Relaxed structures: In3Al3P5Sb

In In3Al3P5Sb, one In atom in 6 (next to 4 P) was replaced by Ga, Ru or Pb. All runs used one cell of 24 atoms, in which the atoms and the lattice relaxed.

Ga substituting for In (next to 4 P) in In3Al3P5Sb (Pm), 1 in 6, relaxed in r2SCAN (VASP):
24
Lattice="5.7073 4.0553 -0.0129 -5.7073 4.0553 0.0129 -0.027 -4.0553 12.2968" pbc="T T T"
In -2.894 2.02 1.764
In 2.814 2.035 1.751
P -4.397 4.055 1.766
P 1.29 4.055 1.85
In 0.244 0 4.074
Sb -1.583 2.017 4.21
Sb 4.125 2.038 4.197
In 0.234 4.055 4.194
P 1.517 0 6.298
Al 2.768 2.021 6.448
Al -2.939 2.034 6.461
P 1.476 4.055 6.456
In -0.066 0 8.303
P 4.215 1.926 8.308
P -1.492 2.13 8.32
Ga -0.048 4.055 8.308
P -4.258 0 10.228
Al -2.891 2.035 10.244
Al 2.816 2.02 10.231
P 1.495 0 10.357
P -1.354 -2.022 12.054
P -1.354 2.022 12.054
Al -0.049 4.055 12.098
Al -0.048 0 12.18

Ga substituting for In (next to 4 P) in In3Al3P5Sb (Pm), 1 in 6, relaxed in PBEsol (VASP):
24
Lattice="5.6898 4.0486 -0.012 -5.6898 4.0486 0.012 -0.0251 -4.0486 12.2557" pbc="T T T"
In 2.804 2.033 1.742
In -2.886 2.016 1.754
P -4.379 4.049 1.764
P 1.289 4.049 1.856
In 0.246 0 4.059
Sb -1.577 2.014 4.189
Sb 4.113 2.035 4.177
In 0.237 4.049 4.187
P 1.509 0 6.274
Al -2.929 2.029 6.438
Al 2.761 2.02 6.426
P 1.469 4.049 6.437
In -0.064 0 8.276
P 4.213 1.922 8.281
P -1.477 2.126 8.293
Ga -0.048 4.049 8.282
P -4.244 0 10.189
Al -2.886 2.03 10.207
Al 2.804 2.019 10.195
P 1.49 0 10.321
P -1.349 -2.019 12.015
P -1.349 2.019 12.015
Al -0.049 0 12.145
Al -0.05 4.049 12.058

Ru substituting for In (next to 4 P) in In3Al3P5Sb (Pm), 1 in 6, spin-polarized, relaxed in r2SCAN (VASP):
24
Lattice="5.7668 4.0126 -0.0003 -5.7668 4.0126 0.0003 -0.0004 -4.0126 12.1789" pbc="T T T"
In -2.916 1.991 1.728
In 2.851 2.022 1.727
P -4.437 4.013 1.695
P 1.29 4.013 1.86
In 0.258 0 4.006
Sb -1.613 2.003 4.18
Sb 4.154 2.009 4.18
In 0.283 4.013 4.235
P 1.507 0 6.233
Al -2.971 2.034 6.438
Al 2.796 1.978 6.437
P 1.501 4.013 6.541
In -0.101 0 8.228
P 4.316 1.809 8.224
P -1.451 2.204 8.224
Ru -0.002 4.013 8.258
P -4.251 0 10.023
Al -2.891 2.031 10.112
Al 2.876 1.982 10.112
P 1.519 0 10.251
P -1.341 -2.005 11.919
P -1.341 2.005 11.919
Al -0.015 4.013 11.914
Al -0.024 0 12.062

Ru substituting for In (next to 4 P) in In3Al3P5Sb (Pm), 1 in 6, spin-polarized, relaxed in PBEsol (VASP) (doubtful):
24
Lattice="5.8252 3.9269 0.0128 -5.8252 3.9269 -0.0128 0.0274 -3.9269 12.1532" pbc="T T T"
In -2.924 1.942 1.684
In 2.901 1.985 1.697
P -4.475 3.927 1.67
P 1.304 3.927 1.845
In 0.306 0 3.991
Sb 4.173 1.944 4.179
Sb -1.652 1.983 4.166
In 0.4 3.927 4.257
P 1.506 0 6.231
Al -3.016 1.972 6.449
Al 2.809 1.955 6.462
P 1.466 3.927 6.627
In -0.104 0 8.223
P 4.374 1.733 8.195
P -1.451 2.194 8.183
Ru -0.003 3.927 8.314
P -4.241 0 9.985
Al 2.941 1.939 10.083
Al -2.884 1.987 10.07
P 1.55 0 10.212
P -1.324 -1.968 11.872
P -1.324 1.968 11.872
Al 0.04 3.927 11.857
Al 0.012 0 12.02

Pb substituting for In (next to 4 P) in In3Al3P5Sb (Pm), 1 in 6, relaxed in r2SCAN (VASP):
24
Lattice="5.8055 4.0913 -0.0208 -5.8055 4.0913 0.0208 -0.044 -4.0913 12.4441" pbc="T T T"
In 2.87 2.036 1.776
In -2.936 2.055 1.797
P 1.367 4.091 1.76
P -4.464 4.091 1.891
In 0.244 4.091 4.041
In 0.229 0 4.179
Sb 4.227 2.033 4.218
Sb -1.579 2.058 4.239
P 1.611 4.091 6.193
P 1.539 0 6.391
Al 2.804 2.045 6.445
Al -3.001 2.046 6.466
In -0.063 0 8.407
P -1.727 1.936 8.441
P 4.079 2.155 8.421
Pb -0.072 4.091 8.381
Al 2.84 2.054 10.442
P 1.507 0 10.471
Al -2.966 2.037 10.463
P -4.259 0 10.652
P -1.371 -2.049 12.237
P -1.371 2.049 12.237
Al -0.059 0 12.289
Al -0.065 4.091 12.379

Pb substituting for In (next to 4 P) in In3Al3P5Sb (Pm), 1 in 6, relaxed in PBEsol (VASP):
24
Lattice="5.8052 4.0575 -0.0228 -5.8052 4.0575 0.0228 -0.0484 -4.0575 12.4337" pbc="T T T"
P 1.375 4.057 1.744
In -2.93 2.044 1.786
In 2.875 2.014 1.763
P -4.469 4.057 1.908
In 0.277 4.057 4.015
In 0.24 0 4.184
Sb 4.215 2.005 4.207
Sb -1.59 2.052 4.23
P 1.61 4.057 6.161
P 1.519 0 6.392
Al 2.805 2.025 6.447
Al -3.001 2.032 6.47
In -0.079 0 8.405
P -1.728 1.934 8.443
P 4.077 2.124 8.42
Pb -0.048 4.057 8.376
Al 2.828 2.036 10.435
P 1.493 0 10.454
Al -2.978 2.022 10.458
P -4.264 0 10.668
P -1.38 -2.033 12.23
P -1.38 2.033 12.23
Al -0.069 0 12.269
Al 5.732 0 12.357
